Relaxed structures from a DFT study of Ga on Mo's site in MoS2 (R3m)

They can include metastable forms and reference structures, such as a clean host or a free molecule. Learned potentials proposed many of the starting structures, and made any amorphous part.

A periodic cell (GaMo31S64, charge -2, atomic moments summing to 0.9 μB), relaxed in r2SCAN+rVV10:
96
Lattice="-12.7017 0 0 -6.3508 -11 0 -6.3508 -3.6667 12.3898" pbc="T T T"
Mo -9.589 -10.986 0.009
Mo -14.303 -8.251 0.008
Mo -11.121 -8.245 0.009
Mo -7.984 -8.176 0.009
Mo -4.768 -8.154 0.007
Mo -12.707 -5.5 0.009
Mo -9.502 -5.481 0.007
Mo -6.351 -5.482 0.006
Mo -3.192 -5.482 0.007
Mo -14.313 -2.803 0.009
Mo -11.076 -2.821 0.008
Mo -7.927 -2.752 0.006
Mo -4.76 -2.744 0.006
Ga -12.698 -0.01 0.01
Mo -9.448 -0.044 0.006
Mo -6.348 -0.015 0.006
S -15.908 -9.179 1.541
S -6.361 -9.097 1.54
S -11.057 -0.954 1.542
S -1.604 -0.918 1.544
S -12.713 -9.166 1.557
S -9.535 -9.158 1.555
S -14.3 -6.418 1.558
S -11.112 -6.409 1.556
S -7.942 -6.382 1.577
S -4.765 -6.373 1.577
S -12.703 -3.67 1.556
S -9.502 -3.679 1.577
S -6.344 -3.658 1.561
S -3.186 -3.667 1.573
S -7.904 -0.933 1.577
S -4.775 -0.918 1.573
S -19.052 -10.995 4.63
S -15.877 -10.996 4.633
S -12.702 -10.996 4.634
S -9.526 -10.996 4.632
S -17.465 -8.244 4.632
S -14.291 -8.246 4.632
S -11.113 -8.245 4.631
S -7.938 -8.245 4.632
S -15.878 -5.495 4.634
S -12.702 -5.494 4.631
S -9.526 -5.495 4.633
S -6.351 -5.495 4.635
S -14.29 -2.744 4.632
S -11.114 -2.745 4.633
S -7.938 -2.745 4.635
S -4.764 -2.745 4.635
Mo -19.053 -12.828 6.187
Mo -15.877 -12.829 6.189
Mo -12.702 -12.829 6.191
Mo -9.527 -12.829 6.189
Mo -17.465 -10.079 6.187
Mo -14.289 -10.079 6.189
Mo -11.114 -10.079 6.188
Mo -7.938 -10.079 6.187
Mo -15.877 -7.328 6.189
Mo -12.702 -7.329 6.186
Mo -9.526 -7.328 6.188
Mo -6.351 -7.328 6.189
Mo -14.29 -4.579 6.188
Mo -11.113 -4.579 6.188
Mo -7.939 -4.579 6.191
Mo -4.763 -4.579 6.191
S -19.052 -10.995 7.744
S -15.877 -10.995 7.745
S -12.701 -10.996 7.746
S -9.527 -10.995 7.745
S -17.465 -8.245 7.745
S -14.289 -8.245 7.744
S -11.115 -8.245 7.742
S -7.939 -8.246 7.745
S -15.877 -5.495 7.746
S -12.702 -5.496 7.743
S -9.526 -5.495 7.746
S -6.351 -5.495 7.749
S -14.29 -2.745 7.745
S -11.115 -2.745 7.745
S -7.939 -2.745 7.749
S -4.764 -2.745 7.749
S -19.063 -12.832 10.849
S -20.649 -10.084 10.849
S -14.293 -10.051 10.828
S -11.116 -10.04 10.826
S -15.855 -7.345 10.828
S -12.695 -7.325 10.841
S -9.534 -7.332 10.832
S -14.256 -4.6 10.826
S -11.123 -4.583 10.832
S -22.258 -12.845 10.863
S -15.886 -12.824 10.853
S -12.712 -12.767 10.868
S -17.464 -10.076 10.851
S -19.055 -7.337 10.852
S -17.41 -4.62 10.864
S -7.952 -4.583 10.867

A periodic cell (GaMo15S32, charge +1, net moment 2 μB), relaxed in HSE06:
48
Lattice="6.3508 -3.6667 -6.1949 0 7.3333 -6.1949 6.3508 3.6667 6.1949" pbc="T T T"
Ga 6.374 3.639 -12.086
S 4.757 0.99 -7.757
S 7.882 6.389 -7.764
S 6.364 -1.718 -7.712
S 7.952 0.96 -7.746
S 9.506 3.641 -7.744
S 3.167 3.68 -7.718
S 6.335 3.681 -7.731
S 4.752 6.415 -7.721
S 11.048 6.373 -7.687
S 1.516 6.461 -7.585
Mo 4.786 -0.818 -6.241
Mo 7.977 -0.828 -6.194
Mo 3.172 1.835 -6.193
Mo 6.354 1.852 -6.199
Mo 11.054 4.506 -6.182
Mo 4.761 4.587 -6.179
Mo 7.929 4.58 -6.197
Mo 9.435 7.262 -6.241
Mo 1.628 4.533 -6.138
Mo 3.246 7.325 -6.14
S 4.762 0.949 -4.66
S 6.352 3.672 -4.653
S 6.361 -1.696 -4.644
S 7.947 0.964 -4.642
S 3.208 3.631 -4.622
S 9.49 3.635 -4.636
S 10.994 6.336 -4.623
S 4.811 6.411 -4.623
S 7.915 6.4 -4.646
S 1.71 6.345 -4.533
S 9.561 1.816 -1.556
S 3.178 1.823 -1.507
S 6.354 1.831 -1.547
S 4.776 4.575 -1.532
S 7.938 4.578 -1.542
S 6.361 7.338 -1.5
Mo 6.358 0.002 0.001
Mo 4.782 2.746 0.007
Mo 7.953 2.738 -0.019
Mo 3.179 5.499 0.002
Mo 6.36 5.485 0.01
S 6.38 1.835 1.538
S 9.574 1.805 1.476
S 3.187 1.857 1.55
S 4.774 4.573 1.546
S 7.947 4.554 1.538
S 6.341 7.311 1.553

A periodic cell (GaMo15S32, net moment 3 μB), relaxed in HSE06:
48
Lattice="6.3508 -3.6667 -6.1949 0 7.3333 -6.1949 6.3508 3.6667 6.1949" pbc="T T T"
S 4.763 0.958 -7.751
S 7.945 0.958 -7.751
S 3.207 3.65 -7.751
S 9.501 3.65 -7.751
S 4.796 6.406 -7.751
S 7.912 6.406 -7.75
S 6.354 -1.746 -7.727
S 6.354 3.671 -7.737
S 1.647 6.385 -7.716
S 11.062 6.385 -7.717
Ga 6.354 -3.659 -6.187
Mo 4.747 -0.831 -6.201
Mo 7.962 -0.831 -6.201
Mo 3.183 1.838 -6.199
Mo 6.354 1.845 -6.2
Mo 1.657 4.527 -6.196
Mo 11.052 4.527 -6.197
Mo 4.775 4.582 -6.198
Mo 7.934 4.582 -6.198
Mo 3.265 7.307 -6.197
Mo 9.445 7.307 -6.197
S 6.355 -1.752 -4.677
S 6.354 3.67 -4.66
S 1.656 6.378 -4.668
S 11.052 6.377 -4.668
S 4.763 0.956 -4.647
S 7.946 0.957 -4.647
S 3.21 3.646 -4.643
S 9.499 3.646 -4.643
S 4.798 6.405 -4.643
S 7.911 6.405 -4.643
S 3.171 1.835 -1.525
S 6.354 1.834 -1.541
S 9.537 1.835 -1.526
S 4.77 4.582 -1.54
S 7.937 4.582 -1.54
S 6.354 7.343 -1.523
Mo 6.355 -0.002 -0.003
Mo 4.772 2.75 -0.003
Mo 7.937 2.751 -0.003
Mo 3.175 5.504 -0.004
Mo 6.354 5.496 -0.002
S 3.17 1.836 1.519
S 6.354 1.834 1.537
S 9.539 1.836 1.518
S 4.77 4.581 1.536
S 7.939 4.581 1.536
S 6.354 7.343 1.519

A periodic cell (GaMo15S32, charge -1, net moment 2 μB), relaxed in HSE06:
48
Lattice="6.3508 -3.6667 -6.1949 0 7.3333 -6.1949 6.3508 3.6667 6.1949" pbc="T T T"
S 4.765 0.974 -7.753
S 7.944 0.973 -7.753
S 6.353 -1.72 -7.723
S 3.191 3.658 -7.748
S 6.354 3.68 -7.735
S 1.624 6.385 -7.71
S 4.79 6.404 -7.748
S 7.917 6.404 -7.748
S 11.084 6.386 -7.711
Mo 4.753 -0.811 -6.202
Mo 7.956 -0.812 -6.202
Mo 3.19 1.849 -6.199
Mo 9.519 1.848 -6.199
Mo 6.355 1.856 -6.201
Mo 4.768 4.585 -6.199
Mo 7.941 4.585 -6.199
Ga 0.003 7.331 -6.187
Mo 3.252 7.293 -6.196
Mo 6.355 7.33 -6.197
Mo 9.456 7.293 -6.197
S 6.354 -1.721 -4.68
S 6.355 3.679 -4.663
S 1.632 6.38 -4.675
S 11.078 6.38 -4.676
S 4.766 0.972 -4.646
S 7.943 0.971 -4.646
S 3.194 3.654 -4.646
S 9.516 3.655 -4.646
S 4.793 6.403 -4.645
S 7.916 6.403 -4.645
S 3.167 7.325 -1.553
S 3.159 1.827 -1.521
S 6.354 1.832 -1.538
S 9.548 1.828 -1.521
S 4.762 4.575 -1.535
S 7.946 4.575 -1.535
S 6.354 7.308 -1.534
Mo 4.767 2.743 -0.002
Mo 7.942 2.744 -0.002
Mo 6.354 5.483 -0.001
Mo 4.751 8.171 -0.001
Mo 7.959 8.171 -0.001
S 3.158 1.829 1.514
S 6.355 1.832 1.535
S 9.551 1.829 1.513
S 4.76 4.574 1.533
S 7.949 4.574 1.533
S 6.354 7.308 1.531

A periodic cell (GaMo15S32, charge -2, net moment 1 μB), relaxed in HSE06:
48
Lattice="6.3508 -3.6667 -6.1949 0 7.3333 -6.1949 6.3508 3.6667 6.1949" pbc="T T T"
S 4.771 0.974 -7.752
S 7.943 0.954 -7.754
S 9.495 3.647 -7.753
S 7.899 6.392 -7.761
S 6.364 -1.727 -7.718
S 3.193 3.662 -7.749
S 6.347 3.678 -7.734
S 1.608 6.4 -7.709
S 4.772 6.42 -7.736
S 11.054 6.359 -7.708
Mo 4.789 -0.806 -6.201
Mo 3.198 1.853 -6.198
Mo 6.356 1.852 -6.201
Mo 9.499 1.85 -6.199
Mo 4.763 4.588 -6.2
Mo 7.931 4.583 -6.199
Mo 6.359 7.314 -6.197
Mo 9.425 7.265 -6.199
S 6.364 -1.73 -4.685
S 6.346 3.677 -4.665
S 1.611 6.397 -4.681
S 4.774 6.418 -4.658
S 11.047 6.355 -4.682
S 4.772 0.974 -4.646
S 7.941 0.954 -4.644
S 9.494 3.645 -4.642
S 3.196 3.661 -4.647
S 7.899 6.392 -4.633
S 3.2 1.844 -1.535
S 6.367 1.83 -1.528
S 9.571 1.819 -1.511
S 4.763 4.588 -1.527
S 7.954 4.577 -1.53
S 6.353 7.32 -1.527
Mo 3.239 0.031 0
Mo 7.96 2.744 -0.001
Mo 1.658 2.825 -0.004
Mo 4.776 2.753 0
Mo 6.362 5.493 0
Mo 4.72 8.156 -0.002
Mo 7.972 8.187 -0.002
Ga 6.344 10.979 0.001
S 3.198 1.846 1.532
S 6.369 1.829 1.527
S 9.573 1.819 1.504
S 4.761 4.589 1.527
S 7.956 4.577 1.53
S 6.353 7.322 1.522

A periodic cell (GaMo15S32, charge -3), relaxed in HSE06:
48
Lattice="6.3508 -3.6667 -6.1949 0 7.3333 -6.1949 6.3508 3.6667 6.1949" pbc="T T T"
S 6.352 -1.765 -7.69
S 4.769 0.946 -7.735
S 7.935 0.947 -7.735
S 3.208 3.653 -7.734
S 6.352 3.668 -7.717
S 9.495 3.653 -7.733
S 1.632 6.385 -7.677
S 4.788 6.406 -7.726
S 7.917 6.406 -7.725
S 11.071 6.384 -7.679
Ga 6.351 -3.658 -6.18
Mo 4.721 -0.84 -6.179
Mo 7.982 -0.84 -6.178
Mo 3.209 1.849 -6.18
Mo 6.352 1.838 -6.182
Mo 9.495 1.849 -6.18
Mo 1.641 4.507 -6.178
Mo 11.063 4.507 -6.178
Mo 4.773 4.579 -6.18
Mo 7.932 4.579 -6.18
Mo 3.262 7.331 -6.175
Mo 6.353 7.305 -6.177
Mo 9.443 7.332 -6.176
S 6.352 -1.767 -4.672
S 1.635 6.381 -4.674
S 11.07 6.381 -4.674
S 4.771 0.948 -4.625
S 7.934 0.948 -4.625
S 3.211 3.65 -4.625
S 6.352 3.667 -4.645
S 9.494 3.651 -4.625
S 4.79 6.402 -4.628
S 7.916 6.403 -4.628
S 3.179 1.832 -1.503
S 6.351 1.827 -1.506
S 9.523 1.832 -1.504
S 4.756 4.588 -1.508
S 7.947 4.588 -1.509
S 6.351 7.334 -1.503
Mo 4.763 2.751 0.02
Mo 7.94 2.751 0.019
Mo 6.352 5.499 0.019
S 3.178 1.833 1.541
S 6.352 1.826 1.546
S 9.526 1.833 1.54
S 4.754 4.589 1.547
S 7.95 4.589 1.547
S 6.352 7.335 1.536

A periodic cell (GaMo15S32, charge +3), relaxed in HSE06:
48
Lattice="6.3508 -3.6667 -6.1949 0 7.3333 -6.1949 6.3508 3.6667 6.1949" pbc="T T T"
S 4.801 6.405 -7.753
S 7.896 6.403 -7.761
S 6.354 -1.724 -7.741
S 4.754 0.965 -7.747
S 7.954 0.961 -7.746
S 3.196 3.649 -7.736
S 9.508 3.642 -7.743
S 6.351 3.671 -7.737
S 1.66 6.389 -7.719
S 11.037 6.383 -7.741
Ga 6.356 -3.633 -6.171
Mo 4.757 -0.826 -6.205
Mo 7.952 -0.826 -6.199
Mo 6.354 1.844 -6.197
Mo 1.66 4.546 -6.187
Mo 11.049 4.546 -6.204
Mo 4.775 4.583 -6.193
Mo 7.934 4.583 -6.199
Mo 3.273 7.287 -6.191
Mo 9.436 7.287 -6.215
S 6.354 -1.731 -4.661
S 9.51 3.645 -4.655
S 6.357 3.672 -4.656
S 11.031 6.378 -4.661
S 4.752 0.957 -4.65
S 7.957 0.96 -4.648
S 3.203 3.639 -4.647
S 1.689 6.371 -4.64
S 4.812 6.407 -4.632
S 7.908 6.408 -4.641
S 6.351 1.839 -1.559
S 7.929 4.572 -1.55
S 3.16 1.825 -1.527
S 9.545 1.831 -1.539
S 4.779 4.569 -1.549
S 6.358 7.35 -1.528
Mo 6.354 0.02 -0.002
Mo 4.774 2.74 -0.004
Mo 7.935 2.74 -0.009
Mo 3.195 5.492 -0.004
Mo 6.354 5.502 -0.006
Mo 9.514 5.492 -0.002
S 3.164 1.831 1.526
S 6.357 1.841 1.55
S 9.546 1.826 1.513
S 4.783 4.571 1.541
S 7.926 4.568 1.54
S 6.351 7.347 1.523

A periodic cell (GaMo15S32, charge +2, net moment 1 μB), relaxed in HSE06:
48
Lattice="6.3508 -3.6667 -6.1949 0 7.3333 -6.1949 6.3508 3.6667 6.1949" pbc="T T T"
Ga 6.426 3.585 -11.731
S 4.748 0.997 -7.771
S 7.957 0.988 -7.763
S 7.899 6.398 -7.76
S 6.359 -1.678 -7.736
S 3.15 3.688 -7.712
S 6.341 3.69 -7.74
S 4.754 6.401 -7.736
S 11.126 6.438 -7.61
S 1.462 6.497 -7.471
Mo 4.768 -0.818 -6.265
Mo 7.94 -0.811 -6.244
Mo 6.352 1.858 -6.214
Mo 11.081 4.518 -6.155
Mo 4.763 4.587 -6.182
Mo 7.935 4.583 -6.201
Mo 9.459 7.276 -6.24
Mo 1.621 4.515 -6.105
Mo 3.262 7.282 -6.149
S 4.758 0.947 -4.678
S 7.948 0.963 -4.669
S 6.358 3.67 -4.66
S 7.913 6.41 -4.658
S 6.352 -1.644 -4.634
S 3.223 3.606 -4.616
S 9.491 3.63 -4.638
S 4.83 6.403 -4.619
S 10.947 6.312 -4.542
S 1.823 6.277 -4.435
S 6.343 1.828 -1.571
S 9.55 1.821 -1.574
S 7.929 4.578 -1.556
S 3.147 1.8 -1.529
S 4.776 4.57 -1.55
S 3.187 7.335 -1.538
S 6.362 7.343 -1.49
Mo 6.343 0.011 -0.011
Mo 4.768 2.736 -0.017
Mo 7.939 2.734 -0.036
Mo 3.191 5.5 -0.009
Mo 6.354 5.478 0.005
Mo 9.516 5.498 -0.008
S 3.156 1.841 1.515
S 6.363 1.839 1.526
S 9.56 1.822 1.466
S 7.942 4.542 1.528
S 4.767 4.552 1.535
S 6.34 7.276 1.575

A periodic cell (GaMo15S32, charge +1, net moment 2 μB), relaxed in DD-RSH-CAM:
48
Lattice="6.3508 -3.6667 -6.1949 0 7.3333 -6.1949 6.3508 3.6667 6.1949" pbc="T T T"
Ga 6.374 3.64 -12.088
S 4.757 0.988 -7.754
S 7.884 6.39 -7.763
S 6.365 -1.718 -7.712
S 7.952 0.96 -7.745
S 9.506 3.641 -7.743
S 3.167 3.679 -7.717
S 6.336 3.68 -7.729
S 4.754 6.415 -7.721
S 11.049 6.373 -7.689
S 1.52 6.458 -7.592
Mo 4.783 -0.823 -6.239
Mo 7.976 -0.83 -6.194
Mo 6.354 1.851 -6.198
Mo 11.055 4.509 -6.181
Mo 4.762 4.587 -6.18
Mo 7.93 4.581 -6.197
Mo 9.437 7.266 -6.24
Mo 1.626 4.535 -6.139
Mo 3.245 7.325 -6.141
S 4.761 0.949 -4.661
S 6.352 3.672 -4.655
S 6.36 -1.692 -4.639
S 7.947 0.964 -4.643
S 3.207 3.631 -4.623
S 9.49 3.634 -4.637
S 10.99 6.335 -4.619
S 4.811 6.411 -4.624
S 7.915 6.401 -4.646
S 1.713 6.344 -4.53
S 9.56 1.817 -1.558
S 3.177 1.824 -1.507
S 6.353 1.831 -1.547
S 4.777 4.575 -1.532
S 7.937 4.578 -1.542
S 6.36 7.337 -1.501
Mo 6.359 0.004 0
Mo 4.781 2.745 0.007
Mo 7.953 2.737 -0.019
Mo 3.18 5.498 0.002
Mo 6.36 5.486 0.01
Mo 9.522 5.501 0.002
S 6.379 1.835 1.538
S 9.571 1.806 1.479
S 3.187 1.857 1.549
S 4.774 4.573 1.546
S 7.946 4.554 1.538
S 6.341 7.311 1.553

A periodic cell (GaMo15S32, net moment 3 μB), relaxed in DD-RSH-CAM:
48
Lattice="6.3508 -3.6667 -6.1949 0 7.3333 -6.1949 6.3508 3.6667 6.1949" pbc="T T T"
S 4.762 0.958 -7.75
S 7.946 0.958 -7.75
S 3.206 3.649 -7.75
S 6.354 -1.743 -7.731
S 9.501 3.65 -7.75
S 6.354 3.671 -7.736
S 1.649 6.384 -7.721
S 4.796 6.406 -7.75
S 7.912 6.406 -7.75
S 11.06 6.384 -7.722
Ga 6.354 -3.659 -6.188
Mo 4.748 -0.833 -6.201
Mo 7.961 -0.833 -6.201
Mo 3.182 1.837 -6.199
Mo 6.354 1.845 -6.2
Mo 1.656 4.529 -6.196
Mo 11.053 4.529 -6.197
Mo 4.775 4.582 -6.198
Mo 7.934 4.582 -6.198
Mo 3.263 7.307 -6.197
Mo 9.447 7.307 -6.198
S 6.355 -1.749 -4.674
S 6.354 3.67 -4.661
S 1.658 6.377 -4.664
S 11.051 6.377 -4.664
S 4.763 0.956 -4.647
S 7.946 0.957 -4.648
S 3.209 3.646 -4.644
S 9.5 3.646 -4.644
S 4.798 6.405 -4.643
S 7.911 6.405 -4.643
S 3.171 1.835 -1.526
S 6.354 1.833 -1.541
S 9.537 1.836 -1.526
S 4.771 4.581 -1.54
S 7.937 4.582 -1.54
S 6.354 7.343 -1.523
Mo 6.355 -0.001 -0.002
Mo 4.772 2.75 -0.003
Mo 7.937 2.75 -0.003
Mo 3.176 5.504 -0.004
Mo 6.354 5.497 -0.002
S 3.17 1.837 1.519
S 6.354 1.834 1.537
S 9.539 1.837 1.518
S 4.77 4.581 1.536
S 7.938 4.581 1.536
S 6.354 7.343 1.518

A periodic cell (GaMo15S32, charge -1, net moment 2 μB), relaxed in DD-RSH-CAM:
48
Lattice="6.3508 -3.6667 -6.1949 0 7.3333 -6.1949 6.3508 3.6667 6.1949" pbc="T T T"
S 4.765 0.974 -7.752
S 7.944 0.973 -7.752
S 6.353 -1.718 -7.726
S 3.191 3.658 -7.748
S 6.354 3.68 -7.734
S 1.626 6.384 -7.714
S 4.79 6.404 -7.747
S 7.917 6.404 -7.747
S 11.082 6.385 -7.716
Mo 4.754 -0.813 -6.202
Mo 7.954 -0.814 -6.202
Mo 3.19 1.848 -6.199
Mo 9.52 1.848 -6.199
Mo 6.355 1.855 -6.2
Mo 4.768 4.584 -6.199
Mo 7.941 4.585 -6.199
Ga 0.003 7.331 -6.188
Mo 3.25 7.292 -6.196
Mo 9.458 7.292 -6.197
S 6.353 -1.719 -4.677
S 6.355 3.679 -4.664
S 1.634 6.378 -4.671
S 11.076 6.379 -4.672
S 4.766 0.972 -4.647
S 7.944 0.971 -4.647
S 3.194 3.654 -4.646
S 9.516 3.654 -4.647
S 4.793 6.403 -4.646
S 7.916 6.402 -4.646
S 3.167 7.324 -1.553
S 3.159 1.827 -1.52
S 6.354 1.832 -1.538
S 9.548 1.828 -1.521
S 4.763 4.575 -1.535
S 7.946 4.576 -1.535
S 6.354 7.31 -1.534
Mo 6.355 -0.002 -0.002
Mo 4.767 2.744 -0.002
Mo 7.942 2.744 -0.002
Mo 6.355 5.484 -0.001
Mo 4.75 8.173 -0.001
Mo 7.96 8.173 -0.001
S 3.158 1.829 1.514
S 6.355 1.832 1.535
S 9.551 1.829 1.512
S 4.761 4.574 1.532
S 7.948 4.574 1.532
S 6.354 7.309 1.53

A periodic cell (GaMo15S32, charge -2, net moment 1 μB), relaxed in DD-RSH-CAM:
48
Lattice="6.3508 -3.6667 -6.1949 0 7.3333 -6.1949 6.3508 3.6667 6.1949" pbc="T T T"
S 4.771 0.973 -7.751
S 7.941 0.96 -7.755
S 9.495 3.647 -7.754
S 3.199 3.657 -7.75
S 7.906 6.397 -7.757
S 6.361 -1.718 -7.72
S 6.349 3.679 -7.734
S 1.62 6.385 -7.715
S 4.779 6.416 -7.739
S 11.058 6.357 -7.714
Mo 4.781 -0.812 -6.201
Mo 3.199 1.852 -6.198
Mo 6.356 1.854 -6.2
Mo 9.5 1.85 -6.198
Mo 1.631 4.515 -6.197
Mo 4.765 4.587 -6.199
Mo 7.935 4.584 -6.199
Mo 6.359 7.313 -6.197
Mo 9.431 7.281 -6.199
S 6.361 -1.722 -4.683
S 6.349 3.679 -4.665
S 1.624 6.383 -4.675
S 4.781 6.414 -4.655
S 11.051 6.354 -4.677
S 4.771 0.973 -4.647
S 7.94 0.961 -4.643
S 9.493 3.645 -4.641
S 3.202 3.656 -4.645
S 7.906 6.397 -4.637
S 3.187 1.84 -1.532
S 6.362 1.829 -1.526
S 9.563 1.823 -1.515
S 4.761 4.587 -1.528
S 7.952 4.58 -1.529
S 6.352 7.324 -1.524
Mo 3.248 0.016 0
Mo 7.957 2.745 -0.002
Mo 1.641 2.834 -0.004
Mo 4.769 2.753 -0.001
Mo 6.359 5.493 0
Mo 4.713 8.159 -0.002
Ga 6.348 10.974 0.001
S 3.186 1.842 1.528
S 6.363 1.83 1.524
S 9.565 1.824 1.507
S 4.759 4.588 1.528
S 7.954 4.579 1.529
S 6.352 7.326 1.52

A periodic cell (GaMo15S32, charge -3), relaxed in DD-RSH-CAM:
48
Lattice="6.3508 -3.6667 -6.1949 0 7.3333 -6.1949 6.3508 3.6667 6.1949" pbc="T T T"
S 6.352 -1.763 -7.694
S 4.769 0.946 -7.735
S 7.935 0.947 -7.734
S 3.208 3.653 -7.733
S 6.352 3.668 -7.717
S 9.495 3.653 -7.732
S 1.633 6.384 -7.681
S 4.788 6.406 -7.725
S 7.917 6.406 -7.725
S 11.069 6.383 -7.683
Ga 6.351 -3.658 -6.18
Mo 4.724 -0.84 -6.179
Mo 7.979 -0.84 -6.178
Mo 3.209 1.848 -6.18
Mo 6.352 1.838 -6.182
Mo 9.496 1.849 -6.18
Mo 1.643 4.509 -6.178
Mo 11.062 4.51 -6.178
Mo 4.773 4.578 -6.18
Mo 7.932 4.578 -6.18
Mo 3.261 7.328 -6.175
Mo 6.353 7.305 -6.177
Mo 9.444 7.329 -6.175
S 6.352 -1.764 -4.667
S 1.637 6.38 -4.67
S 11.068 6.38 -4.67
S 4.771 0.948 -4.625
S 7.934 0.948 -4.625
S 3.211 3.65 -4.626
S 6.352 3.667 -4.646
S 9.494 3.651 -4.625
S 4.79 6.402 -4.629
S 7.916 6.403 -4.629
S 3.178 1.831 -1.502
S 6.351 1.827 -1.505
S 9.524 1.832 -1.503
S 4.756 4.588 -1.508
S 7.946 4.588 -1.509
S 6.351 7.336 -1.503
Mo 4.763 2.751 0.02
Mo 7.941 2.751 0.019
Mo 6.352 5.5 0.019
S 3.177 1.832 1.54
S 6.352 1.826 1.545
S 9.527 1.832 1.539
S 4.754 4.589 1.547
S 7.95 4.589 1.546
S 6.352 7.337 1.535

A periodic cell (GaMo15S32, charge +3), relaxed in DD-RSH-CAM:
48
Lattice="6.3508 -3.6667 -6.1949 0 7.3333 -6.1949 6.3508 3.6667 6.1949" pbc="T T T"
S 4.801 6.406 -7.752
S 7.897 6.405 -7.76
S 6.354 -1.721 -7.745
S 4.753 0.963 -7.745
S 7.955 0.96 -7.744
S 3.193 3.649 -7.733
S 9.511 3.643 -7.739
S 6.351 3.671 -7.735
S 1.661 6.389 -7.723
S 11.036 6.383 -7.745
Ga 6.357 -3.631 -6.171
Mo 4.756 -0.832 -6.205
Mo 7.953 -0.832 -6.199
Mo 6.354 1.843 -6.196
Mo 1.653 4.549 -6.187
Mo 11.057 4.55 -6.203
Mo 4.774 4.583 -6.193
Mo 7.935 4.583 -6.199
Mo 3.271 7.29 -6.191
Mo 9.439 7.291 -6.215
S 6.354 -1.728 -4.656
S 4.751 0.956 -4.652
S 3.2 3.639 -4.651
S 9.513 3.646 -4.658
S 6.357 3.672 -4.657
S 11.029 6.378 -4.657
S 7.958 0.96 -4.65
S 1.69 6.372 -4.636
S 4.812 6.408 -4.633
S 7.909 6.409 -4.642
S 6.351 1.839 -1.56
S 7.928 4.571 -1.551
S 3.162 1.826 -1.529
S 9.543 1.832 -1.542
S 4.779 4.567 -1.55
S 6.358 7.346 -1.531
Mo 6.354 0.022 -0.002
Mo 4.774 2.738 -0.004
Mo 7.936 2.738 -0.009
Mo 3.198 5.49 -0.004
Mo 6.354 5.502 -0.007
Mo 9.511 5.49 -0.002
S 3.166 1.832 1.528
S 9.544 1.827 1.516
S 4.784 4.569 1.541
S 7.925 4.567 1.54
S 6.351 7.343 1.525
S 6.357 1.841 1.551

A periodic cell (GaMo15S32, charge +2, net moment 1 μB), relaxed in DD-RSH-CAM:
48
Lattice="6.3508 -3.6667 -6.1949 0 7.3333 -6.1949 6.3508 3.6667 6.1949" pbc="T T T"
Ga 6.424 3.587 -11.735
S 4.748 0.995 -7.769
S 7.958 0.986 -7.761
S 7.9 6.399 -7.759
S 6.36 -1.681 -7.735
S 3.149 3.687 -7.71
S 6.342 3.689 -7.738
S 4.754 6.402 -7.736
S 11.128 6.437 -7.611
S 1.465 6.495 -7.477
Mo 4.767 -0.822 -6.263
Mo 7.942 -0.815 -6.242
Mo 6.352 1.856 -6.213
Mo 11.083 4.52 -6.155
Mo 4.763 4.587 -6.182
Mo 7.936 4.583 -6.2
Mo 3.26 7.285 -6.151
Mo 9.46 7.28 -6.239
Mo 1.619 4.518 -6.106
S 4.757 0.946 -4.679
S 7.95 0.962 -4.67
S 6.358 3.67 -4.661
S 7.912 6.411 -4.658
S 6.351 -1.638 -4.629
S 3.222 3.606 -4.618
S 9.492 3.629 -4.639
S 4.829 6.403 -4.62
S 10.941 6.311 -4.537
S 1.826 6.277 -4.433
S 6.343 1.829 -1.571
S 9.549 1.822 -1.575
S 4.777 4.569 -1.551
S 7.929 4.577 -1.557
S 3.149 1.801 -1.531
S 3.188 7.334 -1.537
S 6.361 7.341 -1.491
Mo 6.342 0.013 -0.012
Mo 4.768 2.735 -0.018
Mo 7.94 2.734 -0.037
Mo 3.192 5.499 -0.01
Mo 6.354 5.479 0.005
Mo 9.515 5.497 -0.009
S 3.159 1.842 1.517
S 6.363 1.84 1.525
S 9.557 1.824 1.468
S 7.941 4.542 1.528
S 4.768 4.552 1.534
S 6.34 7.275 1.575
